Crystal record: Sb2Ga2STe4Se (Cm)

This crystal was derived from In2Ga2SSe5 (Cm; itself made from In2Se3 by substitution) by replacing In by Sb, then replacing 80% of the Se by Te in an ordered pattern.

We optimised the atoms and lattice with plane-wave r2SCAN+D3(BJ) in VASP, keeping the symmetry. For comparison we relaxed it with rev-vdW-DF2 (VASP).

Computing times, on virtual CPUs of a shared Intel Xeon server
Method | k-points | One run
r2SCAN+D3(BJ) (VASP) | 8×5×8 | 4.3 min on 8 CPUs
rev-vdW-DF2 (VASP) | 8×5×8 | 3 min on 8 CPUs
One run is the wall time to compute the 10-atom cell from scratch, at fixed geometry with those k-points, plus any analysis of its bands, orbitals and charges, which differs between methods.

A machine-learned potential finds that this structure, once disturbed, distorts and gains at least 16 meV per atom. The formation energy's elemental references include the S8 molecule. The density of states is a broadened average over interpolated bands, and can be 20% or more from the value at the Fermi level itself.

Monoclinic, Cm (No. 8), with a = 20.913 Å, b = 3.913 Å, c = 7.125 Å, β = 106.5°
S 2a (0.0095, 0, 0.968)
Ga 2a (0.1053, 0, 0.464), 2a (0.5897, 0, 0.972)
Te 2a (0.1635, 0, 0.849), 2a (0.3147, 0, 0.652), 2a (0.5083, 0, 0.476), 2a (0.8280, 0, 0.156)
Se 2a (0.6576, 0, 0.324)
Sb 2a (0.4183, 0, 0.068), 2a (0.9051, 0, 0.571)

Method | Formation energy (eV/atom) | Volume per atom (Å³) | Density of states within 0.4 eV of E_F (states/eV per atom)
r2SCAN+D3(BJ) | −0.241 | 27.95 | 0.16
rev-vdW-DF2 | −0.209 | 28.00 | 0.25

It has no band gap in r2SCAN+D3(BJ).